Crystal record: Be2HgZn3S6 (C2)

The starting structure is that of ZnS (F-43m), with 1/6 of the Zn replaced by Hg and 1/3 of the Zn replaced by Be in one ordered arrangement.

The geometry is from HSE06 (VASP, 450 eV cutoff) under symmetry constraints. Values from r2SCAN (VASP) and the machine-learned potential PET-MAD-S 1.6+D3(BJ) follow a separate relaxation.

Computing times, on virtual CPUs of a shared Intel Xeon server
Method | k-points | One run
HSE06 (VASP) | 3×3×2 | 5.8 min on 6 CPUs
r2SCAN (VASP) | 5×5×4 | 4 min on 6 CPUs
MS1 (VASP) | 5×5×4 | 10 min on 2 CPUs
sX-LDA (VASP) | 3×3×2 | 3.2 min on 12 CPUs
PET-MAD-S 1.6+D3(BJ) | n/a | under 1 s on 1 CPU
One run is the wall time to compute the 12-atom cell from scratch, at fixed geometry with those k-points, plus any analysis of its bands, orbitals and charges, which differs between methods. Semilocal runs correct the energies, forces and stresses of HSE06 (VASP) for a coarse k-mesh, and a single run's time leaves them out.

Spin-orbit coupling is left out of the properties listed below, though the crystal holds Hg. The formation energy's elemental references include the S8 molecule. The HSE06 k-mesh is coarse, which can put its gap about 0.1 eV off.

data_Be2HgZn3S6
_symmetry_space_group_name_H-M 'C2'
_symmetry_Int_Tables_number 5
_cell_length_a 11.805
_cell_length_b 5.321
_cell_length_c 7.492
_cell_angle_alpha 90
_cell_angle_beta 108.1
_cell_angle_gamma 90
loop_
_atom_site_label
_atom_site_fract_x
_atom_site_fract_y
_atom_site_fract_z
Be1 0.326 0.3328 0.1538
S1 0.1755 0.5775 0.0706
S2 0.0156 0.0459 0.7721
S3 0.3193 0.1264 0.3923
Zn1 0.1658 0.8319 0.323
Zn2 0 0.3315 0
Hg1 0 0.3397 0.5

At 0 K, PBEsol in the program VASP finds no imaginary vibration at the zone centre.

Property | Method and value
Band gap (eV) | HSE06 gives 3.14, r2SCAN gives 2.47
Formation energy (eV/atom) | HSE06 gives −0.869, r2SCAN gives −0.906, PET-MAD-S 1.6+D3(BJ) gives −0.994
Volume per atom (Å³) | HSE06 gives 18.64, r2SCAN gives 18.54, PET-MAD-S 1.6+D3(BJ) gives 18.25
Bulk modulus (GPa) | PET-MAD-S 1.6+D3(BJ) gives 79
Harmonic-mean electron mass (m_e) | r2SCAN gives 0.287

In HSE06 the gap is direct; the valence edge is mainly S p; the conduction edge is mainly S s and Hg s.